Relaxed structures: FeCo2Ni4

In FeCo2Ni4, a fraction x of the Fe atoms was replaced by Mn. Every composition used one cell of 14 atoms with 2 of these sites, and the atoms and the lattice relaxed.

FeCo2Ni4 (Cm), spin-polarized, relaxed in r2SCAN:
{"group": "Cm", "cell": {"a": 4.276, "b": 2.467, "c": 14.331, "beta": 95.65}, "sites": [["Co", "2a", 0.071, 0.5, 0.7129], ["Co", "2a", 0.1428, 0, 0.4285], ["Fe", "2a", 0.0002, 0, 0.0004], ["Ni", "2a", 0.2147, 0.5, 0.1443], ["Ni", "2a", 0.2853, 0, 0.8556], ["Ni", "2a", 0.3571, 0.5, 0.5711], ["Ni", "2a", 0.429, 0, 0.2874]]}

FeCo2Ni4 (Cm), spin-polarized, relaxed in PBEsol:
{"group": "Cm", "cell": {"a": 4.245, "b": 2.452, "c": 14.182, "beta": 95.74}, "sites": [["Co", "2a", 0.0711, 0.5, 0.7131], ["Co", "2a", 0.1429, 0, 0.4286], ["Fe", "2a", 0.0001, 0, 0.0004], ["Ni", "2a", 0.2146, 0.5, 0.1435], ["Ni", "2a", 0.2853, 0, 0.8558], ["Ni", "2a", 0.3571, 0.5, 0.571], ["Ni", "2a", 0.4291, 0, 0.2876]]}

MnFeCo4Ni8 (Cm), spin-polarized, relaxed in PBEsol:
{"group": "Cm", "cell": {"a": 28.274, "b": 2.445, "c": 4.246, "beta": 92.89}, "sites": [["Co", "2a", 0.1434, 0.5, 0.215], ["Co", "2a", 0.1435, 0, 0.7152], ["Co", "2a", 0.2857, 0.5, 0.9283], ["Co", "2a", 0.2857, 0, 0.4285], ["Fe", "2a", 0.4997, 0, 0.4998], ["Mn", "2a", 0.4998, 0.5, 0.9999], ["Ni", "2a", 0.072, 0.5, 0.8583], ["Ni", "2a", 0.072, 0, 0.3595], ["Ni", "2a", 0.2145, 0.5, 0.5718], ["Ni", "2a", 0.2145, 0, 0.0718], ["Ni", "2a", 0.3562, 0.5, 0.2846], ["Ni", "2a", 0.3563, 0, 0.7847], ["Ni", "2a", 0.4283, 0.5, 0.6409], ["Ni", "2a", 0.4283, 0, 0.1417]]}

MnCo2Ni4 (Cm), spin-polarized, relaxed in r2SCAN:
{"group": "Cm", "cell": {"a": 4.345, "b": 2.511, "c": 14.252, "beta": 95.86}, "sites": [["Co", "2a", 0.0708, 0.5, 0.7122], ["Co", "2a", 0.143, 0, 0.4286], ["Mn", "2a", 0, 0, 0.0005], ["Ni", "2a", 0.2149, 0.5, 0.145], ["Ni", "2a", 0.2849, 0, 0.855], ["Ni", "2a", 0.3571, 0.5, 0.5706], ["Ni", "2a", 0.4293, 0, 0.2881]]}

MnCo2Ni4 (Cm), spin-polarized, relaxed in PBEsol:
{"group": "Cm", "cell": {"a": 4.223, "b": 2.439, "c": 14.148, "beta": 95.72}, "sites": [["Co", "2a", 0.0714, 0.5, 0.714], ["Co", "2a", 0.1427, 0, 0.4282], ["Mn", "2a", 0.0002, 0, 0.0005], ["Ni", "2a", 0.2136, 0.5, 0.1413], ["Ni", "2a", 0.2862, 0, 0.8582], ["Ni", "2a", 0.3571, 0.5, 0.5712], ["Ni", "2a", 0.4288, 0, 0.2865]]}
